Relaxed structures: LiMg2Pt

One point defect at a time was put into strained LiMg2Pt: Mg-on-Li antisite; Mg-on-Pt antisite. The perfect cell has 32 atoms. Its lattice was held, and the atoms relaxed.

A neutral Mg-on-Li antisite in LiMg2Pt (R-3m), under +2% of biaxial strain in the (111) plane, 32-atom cell, relaxed in PBE (VASP):
{"group": "R-3m", "cell": {"a": 9.267, "c": 22.075}, "sites": [["Li", "3a", 0, 0, 0], ["Li", "9d", 0, 0.5, 0.5], ["Li", "9e", 0, 0.5, 0], ["Mg", "3b", 0, 0, 0.5], ["Mg", "6c", 0, 0, 0.1241], ["Mg", "6c", 0, 0, 0.3715], ["Mg", "18h", 0.0019, 0.5009, 0.6253], ["Mg", "18h", 0.0081, 0.5041, 0.876], ["Pt", "6c", 0, 0, 0.2494], ["Pt", "18h", 0.0046, 0.5023, 0.2491]]}

A neutral Mg-on-Pt antisite in LiMg2Pt (R-3m), under +2% of biaxial strain in the (111) plane, 32-atom cell, relaxed in PBE (VASP):
{"group": "R-3m", "cell": {"a": 9.267, "c": 22.075}, "sites": [["Li", "6c", 0, 0, 0.2511], ["Li", "18h", 0.0005, 0.5003, 0.7499], ["Mg", "3a", 0, 0, 0], ["Mg", "6c", 0, 0, 0.1324], ["Mg", "6c", 0, 0, 0.3763], ["Mg", "18h", 0.0025, 0.5013, 0.1253], ["Mg", "18h", 0.0185, 0.5092, 0.3771], ["Pt", "3b", 0, 0, 0.5], ["Pt", "9d", 0, 0.5, 0.5], ["Pt", "9e", 0, 0.5, 0]]}
